Relaxed structures: Ti2IrSi2

In Ti2IrSi2, every Ir atom was replaced by Co or Ni. Each began in the structure of Ti2IrSi2, and the atoms and the lattice relaxed within its symmetry.

Ti2IrSi2 (P4/mbm), relaxed in PBEsol (our DFT code):
{"group": "P4/mbm", "cell": {"a": 6.093, "c": 3.871}, "sites": [["Ir", "2b", 0, 0, 0.5], ["Si", "4h", 0.1371, 0.3629, 0.5], ["Ti", "4g", 0.1641, 0.6641, 0]]}

Ti2IrSi2 (P4/mbm), relaxed in optB88-vdW (VASP):
{"group": "P4/mbm", "cell": {"a": 6.151, "c": 3.915}, "sites": [["Ir", "2b", 0, 0, 0.5], ["Si", "4h", 0.1368, 0.3632, 0.5], ["Ti", "4g", 0.1639, 0.6639, 0]]}

Ti2IrSi2 (P4/mbm), relaxed in TM (VASP):
{"group": "P4/mbm", "cell": {"a": 6.1, "c": 3.874}, "sites": [["Ir", "2b", 0, 0, 0.5], ["Si", "4h", 0.1363, 0.3637, 0.5], ["Ti", "4g", 0.165, 0.665, 0]]}

Ti2IrSi2 (P4/mbm), relaxed in HSE06 (our DFT code):
{"group": "P4/mbm", "cell": {"a": 6.077, "c": 3.904}, "sites": [["Ir", "2b", 0, 0, 0.5], ["Si", "4h", 0.1376, 0.3624, 0.5], ["Ti", "4g", 0.163, 0.663, 0]]}

Ti2IrSi2 (P4/mbm), relaxed in HSE12+SOC (our DFT code):
{"group": "P4/mbm", "cell": {"a": 6.064, "c": 3.898}, "sites": [["Ir", "2b", 0, 0, 0.5], ["Si", "4h", 0.1376, 0.3624, 0.5], ["Ti", "4g", 0.1628, 0.6628, 0]]}

Ti2IrSi2 (P4/mbm), relaxed in LDA (SIESTA):
{"group": "P4/mbm", "cell": {"a": 6.066, "c": 3.838}, "sites": [["Ir", "2b", 0, 0, 0.5], ["Si", "4h", 0.1366, 0.3634, 0.5], ["Ti", "4g", 0.1647, 0.6647, 0]]}

Ti2CoSi2 (P4/mbm), relaxed in PBEsol (our DFT code):
{"group": "P4/mbm", "cell": {"a": 5.881, "c": 3.883}, "sites": [["Co", "2b", 0, 0, 0.5], ["Si", "4h", 0.143, 0.357, 0.5], ["Ti", "4g", 0.1645, 0.6645, 0]]}

Ti2CoSi2 (P4/mbm), relaxed in optB88-vdW (VASP):
{"group": "P4/mbm", "cell": {"a": 5.943, "c": 3.917}, "sites": [["Co", "2b", 0, 0, 0.5], ["Si", "4h", 0.1428, 0.3572, 0.5], ["Ti", "4g", 0.1645, 0.6645, 0]]}

Ti2CoSi2 (P4/mbm), relaxed in TM (VASP):
{"group": "P4/mbm", "cell": {"a": 5.891, "c": 3.89}, "sites": [["Co", "2b", 0, 0, 0.5], ["Si", "4h", 0.142, 0.358, 0.5], ["Ti", "4g", 0.1656, 0.6656, 0]]}

Ti2CoSi2 (P4/mbm), relaxed in HSE06 (our DFT code):
{"group": "P4/mbm", "cell": {"a": 5.858, "c": 3.909}, "sites": [["Co", "2b", 0, 0, 0.5], ["Si", "4h", 0.144, 0.356, 0.5], ["Ti", "4g", 0.1638, 0.6638, 0]]}

Ti2CoSi2 (P4/mbm), relaxed in HSE12+SOC (our DFT code):
{"group": "P4/mbm", "cell": {"a": 5.84, "c": 3.904}, "sites": [["Co", "2b", 0, 0, 0.5], ["Si", "4h", 0.1442, 0.3558, 0.5], ["Ti", "4g", 0.1637, 0.6637, 0]]}

Ti2CoSi2 (P4/mbm), relaxed in LDA (SIESTA):
{"group": "P4/mbm", "cell": {"a": 5.838, "c": 3.858}, "sites": [["Co", "2b", 0, 0, 0.5], ["Si", "4h", 0.143, 0.357, 0.5], ["Ti", "4g", 0.1649, 0.6649, 0]]}

Ti2NiSi2 (P4/mbm), relaxed in PBEsol (our DFT code):
{"group": "P4/mbm", "cell": {"a": 5.943, "c": 3.84}, "sites": [["Ni", "2b", 0, 0, 0.5], ["Si", "4h", 0.1388, 0.3612, 0.5], ["Ti", "4g", 0.1671, 0.6671, 0]]}

Ti2NiSi2 (P4/mbm), relaxed in optB88-vdW (VASP):
{"group": "P4/mbm", "cell": {"a": 6.015, "c": 3.867}, "sites": [["Ni", "2b", 0, 0, 0.5], ["Si", "4h", 0.1381, 0.3619, 0.5], ["Ti", "4g", 0.168, 0.668, 0]]}

Ti2NiSi2 (P4/mbm), relaxed in TM (VASP):
{"group": "P4/mbm", "cell": {"a": 5.952, "c": 3.845}, "sites": [["Ni", "2b", 0, 0, 0.5], ["Si", "4h", 0.138, 0.362, 0.5], ["Ti", "4g", 0.1679, 0.6679, 0]]}

Ti2NiSi2 (P4/mbm), relaxed in HSE06 (our DFT code):
{"group": "P4/mbm", "cell": {"a": 5.95, "c": 3.846}, "sites": [["Ni", "2b", 0, 0, 0.5], ["Si", "4h", 0.1383, 0.3617, 0.5], ["Ti", "4g", 0.1677, 0.6677, 0]]}

Ti2NiSi2 (P4/mbm), relaxed in HSE12+SOC (our DFT code):
{"group": "P4/mbm", "cell": {"a": 5.938, "c": 3.835}, "sites": [["Ni", "2b", 0, 0, 0.5], ["Si", "4h", 0.1382, 0.3618, 0.5], ["Ti", "4g", 0.168, 0.668, 0]]}

Ti2NiSi2 (P4/mbm), held on the lattice of Ti2IrSi2, relaxed in r2SCAN (our DFT code):
{"group": "P4/mbm", "cell": {"a": 6.103, "c": 3.912}, "sites": [["Ni", "2b", 0, 0, 0.5], ["Si", "4h", 0.1377, 0.3623, 0.5], ["Ti", "4g", 0.1679, 0.6679, 0]]}

Ti2NiSi2 (P4/mbm), held on the lattice of Ti2IrSi2, relaxed in PBEsol (our DFT code):
{"group": "P4/mbm", "cell": {"a": 6.093, "c": 3.871}, "sites": [["Ni", "2b", 0, 0, 0.5], ["Si", "4h", 0.1381, 0.3619, 0.5], ["Ti", "4g", 0.1675, 0.6675, 0]]}

Ti2NiSi2 (P4/mbm), held on the lattice of Ti2IrSi2, relaxed in optB88-vdW (VASP):
{"group": "P4/mbm", "cell": {"a": 6.151, "c": 3.915}, "sites": [["Ni", "2b", 0, 0, 0.5], ["Si", "4h", 0.1376, 0.3624, 0.5], ["Ti", "4g", 0.1684, 0.6684, 0]]}

Ti2NiSi2 (P4/mbm), held on the lattice of Ti2IrSi2, relaxed in TM (VASP):
{"group": "P4/mbm", "cell": {"a": 6.1, "c": 3.874}, "sites": [["Ni", "2b", 0, 0, 0.5], ["Si", "4h", 0.1371, 0.3629, 0.5], ["Ti", "4g", 0.1686, 0.6686, 0]]}

Ti2NiSi2 (P4/mbm), held on the lattice of Ti2IrSi2, relaxed in HSE06 (our DFT code):
{"group": "P4/mbm", "cell": {"a": 6.077, "c": 3.904}, "sites": [["Ni", "2b", 0, 0, 0.5], ["Si", "4h", 0.1378, 0.3622, 0.5], ["Ti", "4g", 0.168, 0.668, 0]]}

Ti2NiSi2 (P4/mbm), held on the lattice of Ti2IrSi2, relaxed in HSE12+SOC (our DFT code):
{"group": "P4/mbm", "cell": {"a": 6.064, "c": 3.897}, "sites": [["Ni", "2b", 0, 0, 0.5], ["Si", "4h", 0.1377, 0.3623, 0.5], ["Ti", "4g", 0.1682, 0.6682, 0]]}

Ti2NiSi2 (P4/mbm), held on the lattice of Ti2IrSi2, relaxed in LDA (SIESTA):
{"group": "P4/mbm", "cell": {"a": 6.067, "c": 3.838}, "sites": [["Ni", "2b", 0, 0, 0.5], ["Si", "4h", 0.1382, 0.3618, 0.5], ["Ti", "4g", 0.1679, 0.6679, 0]]}
